Crystal record: ZrTiTa2W2 (Pmna)

ZrTiTa2W2 was built from TiTaW (Imma; itself made from TaV2 by substitution) by making a 2 + 2 superlattice of Ti and Zr (100) planes ({110} on the underlying cubic axes).

How was it computed?
PBEsol: plane-wave DFT, gave the structure
PET-OMAD-S: machine-learned potential, relaxed for itself
r2SCAN: meta-GGA DFT, relaxed for itself

Computing times, on virtual CPUs of a shared Intel Xeon (Granite Rapids) server
Method | k-points | One run
PBEsol | 6×4×3 | 2.8 min on 2 CPUs
r2SCAN | 6×4×3 | 2.1 min on 2 CPUs
PET-OMAD-S | n/a | under 1 s on 1 CPU
One run is the wall time to compute the 24-atom cell from scratch, at fixed geometry with those k-points, plus any analysis of its bands, orbitals and charges, which differs between methods.

The density of states is a broadened average over interpolated bands, and can be 20% or more from the value at the Fermi level itself. The orbitals' densities at the program's own Fermi level add up to more than the PBEsol density of states. Two such values in three are over 10% too low, and some by half.

What does the calculation predict?
Property | PBEsol | PET-OMAD-S | r2SCAN
Formation energy (eV/atom) | 0.148 | 0.173 | 0.164
Volume per atom (Å³) | 17.60 | 17.58 | 17.98
Bulk modulus (GPa) | n/a | 184 | n/a
Density of states within 0.4 eV of E_F (states/eV per atom) | 0.75 | n/a | 0.72

It has no band gap in PBEsol, and the states at the Fermi level are mainly Ta d, Ti d and W d.

What is known of its stability?
At 0 K, PBEsol finds no imaginary vibration at the zone centre. In PBEsol it is unstable against its elements.

Where are the atoms?
The crystal is orthorhombic, Pmna (No. 53), with a = 5.404 Å, b = 10.416 Å, c = 7.507 Å. Its sites are Zr 4g (1/4, 0.6278, 1/4); Ti 4g (1/4, 0.1216, 1/4); Ta 4h (0, 0.3654, 0.368), 4h (0, 0.1172, 0.619); W 2d (0, 1/2, 0), 2a (0, 0, 0), 4h (0, 0.2454, 0.009).